Relaxed structures: CaAgGe2

In CaAgGe2, one Ca atom in 8 was replaced by Y or Hf. All runs used one cell of 32 atoms, in which the atoms and the lattice relaxed.

CaAgGe2 (Pnma), relaxed in PBEsol:
{"group": "Pnma", "cell": {"a": 6.907, "b": 4.327, "c": 11.06}, "sites": [["Ag", "4c", 0.1548, 0.25, 0.437], ["Ca", "4c", 0.1559, 0.25, 0.1449], ["Ge", "4c", 0.0243, 0.25, 0.6595], ["Ge", "4c", 0.1563, 0.25, 0.8675]]}

CaAgGe2 (Pnma), relaxed in HSE06:
{"group": "Pnma", "cell": {"a": 6.973, "b": 4.41, "c": 11.247}, "sites": [["Ag", "4c", 0.15, 0.25, 0.4393], ["Ca", "4c", 0.1503, 0.25, 0.1439], ["Ge", "4c", 0.0276, 0.25, 0.6624], ["Ge", "4c", 0.1664, 0.25, 0.8643]]}

CaAgGe2 (Pnma), relaxed in HISS:
{"group": "Pnma", "cell": {"a": 6.951, "b": 4.414, "c": 11.243}, "sites": [["Ag", "4c", 0.148, 0.25, 0.439], ["Ca", "4c", 0.1477, 0.25, 0.1423], ["Ge", "4c", 0.0292, 0.25, 0.6626], ["Ge", "4c", 0.1704, 0.25, 0.8619]]}

Y substituting for Ca in CaAgGe2 (Pnma), 1 in 8, relaxed in r2SCAN:
32
Lattice="-6.9459 4.3678 -0.0116 6.9459 4.3678 0.0116 -0.0185 -4.3678 -11.1594" pbc="T T T"
Ag -4.54 -1.088 -10.454
Ag 2.406 -1.096 -10.442
Ge -5.811 1.092 -9.653
Ge 1.114 1.092 -9.655
Ca -1.058 -1.102 -9.557
Ca -1.058 3.286 -9.557
Ge 3.646 1.092 -9.368
Ge -3.278 1.092 -9.337
Ge 0.187 1.092 -7.367
Ge 0.179 5.46 -7.368
Ca 2.409 -1.089 -7.184
Ca 2.409 3.273 -7.184
Ge 4.593 1.092 -7.098
Ge -2.351 1.092 -7.036
Ag -1.084 -1.093 -6.288
Ag -1.084 3.277 -6.288
Ag 1.064 1.092 -4.866
Ag 1.053 5.46 -4.872
Ge -4.587 3.263 -4.099
Ge 2.359 3.289 -4.088
Ca -2.426 5.46 -3.997
Y -2.432 1.092 -3.936
Ge -0.217 -1.069 -3.803
Ge -0.217 3.253 -3.803
Ge -3.68 3.257 -1.808
Ge 3.266 3.295 -1.797
Ca 1.059 1.092 -1.599
Ca 1.025 5.46 -1.606
Ge -1.143 3.262 -1.52
Ge 5.803 3.29 -1.509
Ag -2.426 5.46 -0.711
Ag 4.523 5.46 -0.698

Y substituting for Ca in CaAgGe2 (Pnma), 1 in 8, relaxed in PBEsol:
32
Lattice="-6.8848 4.3135 -0.015 6.8848 4.3135 0.015 -0.024 -4.3135 -11.0366" pbc="T T T"
Ag -4.525 -1.074 -10.356
Ag 2.36 -1.082 -10.341
Ge -5.824 1.078 -9.586
Ge 1.044 1.078 -9.588
Ca -1.094 -1.087 -9.432
Ca -1.094 3.244 -9.432
Ge 3.578 1.078 -9.268
Ge -3.288 1.078 -9.247
Ge 0.143 1.078 -7.279
Ge 0.138 5.392 -7.271
Ca 2.338 -1.075 -7.126
Ca 2.338 3.232 -7.126
Ge 4.486 1.078 -6.971
Ge -2.401 1.078 -6.922
Ag -1.108 -1.077 -6.201
Ag -1.108 3.234 -6.201
Ag 1.073 1.078 -4.825
Ag 1.077 5.392 -4.826
Ge -4.481 3.226 -4.099
Ge 2.404 3.244 -4.084
Y -2.367 1.078 -3.88
Ca -2.358 5.392 -3.924
Ge -0.18 -1.058 -3.768
Ge -0.18 3.215 -3.768
Ge -3.618 3.218 -1.785
Ge 3.267 3.252 -1.77
Ca 1.09 1.078 -1.607
Ca 1.059 5.392 -1.613
Ge -1.075 3.222 -1.465
Ge 5.81 3.248 -1.45
Ag -2.386 5.392 -0.695
Ag 4.501 5.392 -0.68

Y substituting for Ca in CaAgGe2 (Pnma), 1 in 8, relaxed in HSE06:
32
Lattice="-6.9572 4.3911 -0.013 6.9572 4.3911 0.013 -0.0207 -4.3911 -11.1987" pbc="T T T"
Ag -4.549 -1.094 -10.525
Ag 2.409 -1.102 -10.512
Ge -5.819 1.098 -9.695
Ge 1.114 1.098 -9.696
Ca -1.072 -1.11 -9.578
Ca -1.072 3.305 -9.578
Ge 3.631 1.098 -9.379
Ge -3.301 1.098 -9.344
Ge 0.166 1.098 -7.413
Ge 0.159 5.489 -7.415
Ca 2.399 -1.094 -7.224
Ca 2.399 3.29 -7.224
Ge 4.598 1.098 -7.114
Ge -2.356 1.098 -7.046
Ag -1.089 -1.099 -6.275
Ag -1.089 3.295 -6.275
Ag 1.062 1.098 -4.921
Ag 1.057 5.489 -4.929
Ge -4.595 3.279 -4.125
Ge 2.362 3.308 -4.112
Ca -2.419 5.489 -3.999
Y -2.423 1.098 -3.922
Ge -0.197 -1.073 -3.8
Ge -0.197 3.268 -3.8
Ge -3.668 3.268 -1.838
Ge 3.289 3.318 -1.825
Ca 1.071 1.098 -1.619
Ca 1.035 5.489 -1.628
Ge -1.148 3.274 -1.523
Ge 5.809 3.312 -1.51
Ag -2.429 5.489 -0.675
Ag 4.528 5.489 -0.661

Y substituting for Ca in CaAgGe2 (Pnma), 1 in 8, relaxed in HISS:
32
Lattice="-6.9407 4.3919 -0.0124 6.9407 4.3919 0.0124 -0.0198 -4.3919 -11.1897" pbc="T T T"
Ag -4.523 -1.093 -10.514
Ag 2.417 -1.103 -10.501
Ge -5.778 1.098 -9.663
Ge 1.139 1.098 -9.665
Ca -1.052 -1.11 -9.584
Ca -1.052 3.305 -9.584
Ge 3.631 1.098 -9.369
Ge -3.286 1.098 -9.331
Ge 0.176 1.098 -7.411
Ge 0.167 5.49 -7.415
Ca 2.411 -1.095 -7.204
Ca 2.411 3.291 -7.204
Ge -2.321 1.098 -7.062
Ge 4.615 1.098 -7.134
Ag -1.071 -1.101 -6.274
Ag -1.071 3.297 -6.274
Ag 1.047 1.098 -4.918
Ag 1.041 5.49 -4.927
Ge -4.614 3.278 -4.097
Ge 2.327 3.309 -4.084
Ca -2.432 5.49 -4.015
Y -2.433 1.098 -3.925
Ge -0.204 -1.073 -3.795
Ge -0.204 3.269 -3.795
Ge -3.667 3.267 -1.839
Ge 3.273 3.321 -1.826
Ca 1.052 1.098 -1.602
Ca 1.017 5.49 -1.611
Ge -1.172 3.274 -1.547
Ge 5.769 3.313 -1.534
Ag -2.435 5.49 -0.673
Ag 4.506 5.49 -0.659

Hf substituting for Ca in CaAgGe2 (Pnma), 1 in 8, relaxed in r2SCAN:
32
Lattice="-6.8908 4.3446 -0.0338 6.8908 4.3446 0.0338 -0.054 -4.3446 -11.1093" pbc="T T T"
Ag -4.544 -1.083 -10.441
Ag 2.347 -1.09 -10.408
Ge -5.787 1.086 -9.619
Ge 1.044 1.086 -9.599
Ca -1.09 -1.112 -9.5
Ca -1.09 3.284 -9.5
Ge 3.577 1.086 -9.349
Ge -3.277 1.086 -9.233
Ge 0.15 1.086 -7.293
Ge 0.134 5.431 -7.325
Ca 2.335 -1.078 -7.17
Ca 2.335 3.25 -7.17
Ge 4.495 1.086 -7.068
Ge -2.393 1.086 -6.868
Ag -1.137 -1.098 -6.248
Ag -1.137 3.27 -6.248
Ag 1.164 1.086 -4.831
Ag 0.95 5.431 -4.812
Ge -4.453 3.172 -4.147
Ge 2.437 3.345 -4.113
Ca -2.396 5.431 -3.986
Hf -2.429 1.086 -3.944
Ge -0.268 -0.977 -3.797
Ge -0.268 3.15 -3.797
Ge -3.645 3.231 -1.834
Ge 3.246 3.286 -1.801
Ca 1.067 1.086 -1.594
Ca 1.024 5.431 -1.615
Ge -1.106 3.245 -1.494
Ge 5.785 3.272 -1.46
Ag 4.467 5.431 -0.785
Ag -2.399 5.431 -0.701

Hf substituting for Ca in CaAgGe2 (Pnma), 1 in 8, relaxed in PBEsol:
32
Lattice="-6.8335 4.2912 -0.0488 6.8335 4.2912 0.0488 -0.0783 -4.2912 -10.9751" pbc="T T T"
Ag -4.546 -1.069 -10.363
Ag 2.287 -1.076 -10.315
Ge -5.82 1.073 -9.559
Ge 0.956 1.073 -9.528
Ca -1.153 -1.095 -9.355
Ca -1.153 3.24 -9.355
Ge 3.484 1.073 -9.209
Ge -3.312 1.073 -9.129
Ge 0.062 1.073 -7.205
Ge 0.054 5.364 -7.231
Ca 2.221 -1.066 -7.133
Ca 2.221 3.212 -7.133
Ge 4.353 1.073 -6.897
Ge -2.486 1.073 -6.727
Ag -1.2 -1.078 -6.123
Ag -1.2 3.223 -6.123
Ag 1.193 1.073 -4.821
Ag 0.977 5.364 -4.795
Ge -4.345 3.131 -4.178
Ge 2.488 3.306 -4.129
Ca -2.317 5.364 -3.883
Ge -0.194 -0.97 -3.75
Hf -2.315 1.073 -3.82
Ge -0.194 3.115 -3.75
Ge -3.575 3.185 -1.843
Ge 3.258 3.252 -1.794
Ca 1.109 1.073 -1.614
Ca 1.062 5.364 -1.632
Ge -1.043 3.205 -1.441
Ge 5.79 3.232 -1.392
Ag -2.379 5.364 -0.675
Ag 4.463 5.364 -0.699

Hf substituting for Ca in CaAgGe2 (Pnma), 1 in 8, relaxed in HSE06:
32
Lattice="-6.8938 4.3682 -0.0378 6.8938 4.3682 0.0378 -0.0603 -4.3682 -11.1455" pbc="T T T"
Ag -4.555 -1.091 -10.527
Ag 2.339 -1.094 -10.489
Ge -5.793 1.092 -9.664
Ge 1.025 1.092 -9.642
Ca -1.115 -1.121 -9.508
Ca -1.115 3.305 -9.508
Ge 3.539 1.092 -9.345
Ge -3.304 1.092 -9.231
Ge 0.101 5.46 -7.375
Ge 0.105 1.092 -7.341
Ca 2.304 -1.08 -7.223
Ca 2.304 3.264 -7.223
Ge 4.481 1.092 -7.07
Ge -2.413 1.092 -6.864
Ag -1.167 -1.104 -6.213
Ag -1.167 3.288 -6.213
Ag 1.149 1.092 -4.902
Ag 0.975 5.46 -4.885
Ge -4.445 3.197 -4.193
Ge 2.449 3.356 -4.155
Ca -2.376 5.46 -3.975
Hf -2.387 1.092 -3.889
Ge -0.224 -0.991 -3.792
Ge -0.224 3.175 -3.792
Ge -3.619 3.229 -1.878
Ge 3.274 3.323 -1.841
Ca 1.093 1.092 -1.625
Ca 1.037 5.46 -1.645
Ge -1.105 3.252 -1.499
Ge 5.789 3.3 -1.461
Ag -2.4 5.46 -0.658
Ag 4.48 5.46 -0.702

Hf substituting for Ca in CaAgGe2 (Pnma), 1 in 8, relaxed in HISS:
32
Lattice="-6.8719 4.369 -0.0372 6.8719 4.369 0.0372 -0.0592 -4.369 -11.1275" pbc="T T T"
Ag -4.524 -1.087 -10.5
Ag 2.348 -1.098 -10.463
Ge -5.751 1.092 -9.625
Ge 1.049 1.092 -9.604
Ca -1.093 -1.121 -9.508
Ca -1.093 3.306 -9.508
Ge 3.538 1.092 -9.329
Ge -3.283 1.092 -9.212
Ge 0.114 5.461 -7.364
Ge 0.118 1.092 -7.333
Ca 2.318 -1.078 -7.192
Ca 2.318 3.262 -7.192
Ge 4.495 1.092 -7.085
Ge -2.374 1.092 -6.877
Ag -1.149 -1.106 -6.213
Ag -1.149 3.291 -6.213
Ag 1.117 1.092 -4.884
Ag 0.972 5.461 -4.875
Ge -4.46 3.206 -4.161
Ge 2.411 3.348 -4.124
Ca -2.388 5.461 -3.993
Hf -2.404 1.092 -3.893
Ge -0.236 -1 -3.788
Ge -0.236 3.184 -3.788
Ge -3.617 3.228 -1.876
Ge 3.255 3.326 -1.839
Ca 1.069 1.092 -1.608
Ca 1.018 5.461 -1.626
Ge -1.127 3.251 -1.522
Ge 5.745 3.303 -1.484
Ag -2.399 5.461 -0.657
Ag 4.451 5.461 -0.705
